Relaxed structures: Cs3BP2

Films of Cs3BP2 with (110) faces were cut to different thicknesses. Each has the bulk's composition, and bare surfaces. The in-plane lattice was held at the bulk's, and all atoms relaxed.

Cs3BP2 (C2/c), relaxed in r2SCAN (VASP):
{"group": "C2/c", "cell": {"a": 9.875, "b": 9.733, "c": 9.922, "beta": 109.81}, "sites": [["B", "4e", 0, 0.2127, 0.75], ["Cs", "4e", 0, 0.1581, 0.25], ["Cs", "8f", 0.205, 0.449, 0.9806], ["P", "8f", 0.1172, 0.2149, 0.649]]}

Cs3BP2 (C2/c), relaxed in PBEsol (GPAW):
{"group": "C2/c", "cell": {"a": 9.711, "b": 9.539, "c": 9.715, "beta": 109.79}, "sites": [["B", "4e", 0, 0.2123, 0.75], ["Cs", "4e", 0, 0.1566, 0.25], ["Cs", "8f", 0.2039, 0.4482, 0.9818], ["P", "8f", 0.1203, 0.2148, 0.647]]}

The (110) surface of Cs3BP2 (C2/c), 6.6 Å film, relaxed in r2SCAN (VASP):
12
Lattice="9.9197 0.0039 0 -1.6765 6.7262 0 0 0 17.5908" pbc="T T F"
Cs 0.546 1.828 6.425
P 6.099 6.33 6.932
Cs 5.98 2.664 7.1
B 7.521 5.556 7.63
Cs 2.54 5.867 7.642
P -1.032 4.746 8.434
P 2.714 2.561 9.156
Cs 9.062 1.445 9.949
B 4.081 1.756 9.96
Cs 5.622 4.647 10.491
P 5.503 0.981 10.658
Cs 1.136 5.479 11.166

The (110) surface of Cs3BP2 (C2/c), 6.6 Å film, relaxed in PBEsol (GPAW):
12
Lattice="9.715 0.0006 0 -1.6441 6.6046 0 0 0 17.5908" pbc="T T F"
Cs 0.489 1.855 6.457
P 5.95 6.252 6.989
Cs 5.833 2.639 7.13
Cs 2.461 5.784 7.637
B 7.378 5.459 7.674
P -0.982 4.62 8.485
P 2.627 2.555 9.106
B 3.982 1.717 9.917
Cs 8.899 1.391 9.953
Cs 5.527 4.536 10.46
P 5.41 0.923 10.602
Cs 1.156 5.319 11.134

The (110) surface of Cs3BP2 (C2/c), 13.2 Å film, relaxed in r2SCAN (VASP):
24
Lattice="9.9197 0.0039 0 -1.6765 6.7262 0 0 0 24.1891" pbc="T T F"
Cs 0.635 1.712 6.327
P 6.042 6.363 6.914
Cs 5.972 2.687 6.969
B 7.524 5.548 7.42
Cs 2.593 5.849 7.802
P -0.954 4.702 8.017
P 2.802 2.484 9.205
Cs 9.128 1.449 9.875
B 4.163 1.764 10.082
Cs 5.805 4.767 10.37
P 5.503 1.052 10.991
Cs 0.763 5.46 11.093
Cs 2.599 2.139 13.096
P 7.778 6.55 13.198
Cs 7.477 2.835 13.819
B -0.802 5.834 14.107
Cs 4.153 6.153 14.314
P 0.56 5.115 14.984
P 4.315 2.896 16.173
Cs 0.769 1.75 16.387
B 5.757 2.055 16.769
Cs 7.31 4.916 17.22
P 7.239 1.24 17.275
Cs 2.726 5.886 17.862

The (110) surface of Cs3BP2 (C2/c), 13.2 Å film, relaxed in PBEsol (GPAW):
24
Lattice="9.715 0.0006 0 -1.6441 6.6046 0 0 0 24.1891" pbc="T T F"
Cs 0.601 1.711 6.421
P 5.884 6.292 7.009
Cs 5.817 2.672 7.058
B 7.368 5.462 7.514
Cs 2.522 5.767 7.878
P -0.914 4.594 8.119
P 2.704 2.467 9.228
Cs 8.937 1.42 9.915
B 4.07 1.739 10.108
Cs 5.691 4.677 10.402
P 5.413 1.018 11.021
Cs 0.755 5.365 11.122
Cs 2.535 2.094 13.067
P 7.591 6.442 13.168
Cs 7.314 2.783 13.787
B -0.78 5.721 14.081
Cs 4.067 6.04 14.274
P 0.586 4.993 14.961
P 4.204 2.866 16.07
Cs 0.768 1.693 16.311
B 5.637 1.998 16.675
Cs 7.188 4.788 17.131
P 7.121 1.168 17.18
Cs 2.689 5.748 17.768

The (110) surface of Cs3BP2 (C2/c), 19.8 Å film, relaxed in r2SCAN (VASP):
36
Lattice="9.9197 0.0039 0 -1.6765 6.7262 0 0 0 30.7874" pbc="T T F"
Cs 0.647 1.693 6.26
Cs 5.977 2.679 6.905
P 6.047 6.357 6.859
B 7.529 5.536 7.352
Cs 2.608 5.834 7.725
P -0.946 4.683 7.931
P 2.82 2.462 9.137
Cs 9.132 1.446 9.812
B 4.18 1.755 10.027
Cs 5.801 4.766 10.319
P 5.515 1.053 10.952
Cs 0.77 5.476 10.986
Cs 2.571 2.14 13.023
P 7.743 6.555 13.183
Cs 7.515 2.836 13.762
B -0.78 5.81 13.974
Cs 4.151 6.2 14.351
P 0.613 5.034 14.738
P 4.427 2.855 16.049
Cs 0.89 1.689 16.436
B 5.821 2.08 16.813
Cs 7.445 5.057 17.025
P 7.217 1.338 17.605
Cs 2.47 5.75 17.764
P 1.202 0.11 19.835
Cs 4.27 2.413 19.801
Cs -0.76 3.123 20.469
B 0.86 6.135 20.76
Cs 5.828 6.447 20.975
P 2.221 5.427 21.651
P 5.987 3.206 22.857
Cs 2.433 2.055 23.062
B 7.431 2.357 23.435
P 8.914 1.536 23.928
Cs -0.936 5.21 23.883
Cs 4.394 6.196 24.527

The (110) surface of Cs3BP2 (C2/c), 19.8 Å film, relaxed in PBEsol (GPAW):
36
Lattice="9.715 0.0006 0 -1.6441 6.6046 0 0 0 30.7874" pbc="T T F"
Cs 0.565 1.704 6.417
P 5.844 6.295 7.012
Cs 5.778 2.673 7.056
B 7.328 5.46 7.51
Cs 2.49 5.762 7.86
P -0.952 4.587 8.103
P 2.684 2.453 9.224
Cs 8.905 1.421 9.916
B 4.051 1.736 10.114
Cs 5.649 4.683 10.413
P 5.392 1.027 11.041
Cs 0.735 5.383 11.083
Cs 2.488 2.104 13.06
P 7.536 6.457 13.214
Cs 7.337 2.803 13.786
B -0.775 5.712 14.01
Cs 4.061 6.1 14.371
P 0.624 4.929 14.776
P 4.31 2.815 16.012
Cs 0.874 1.644 16.416
B 5.71 2.032 16.777
Cs 7.312 4.942 17.001
P 7.113 1.288 17.573
Cs 2.446 5.64 17.728
P 1.187 0.113 19.746
Cs 4.199 2.362 19.705
Cs -0.715 3.061 20.374
B 0.883 6.008 20.673
Cs 5.744 6.324 20.871
P 2.25 5.292 21.564
P 5.887 3.157 22.684
Cs 2.445 1.982 22.928
B 7.321 2.285 23.278
Cs -0.844 5.071 23.732
P 8.805 1.45 23.775
Cs 4.369 6.04 24.37
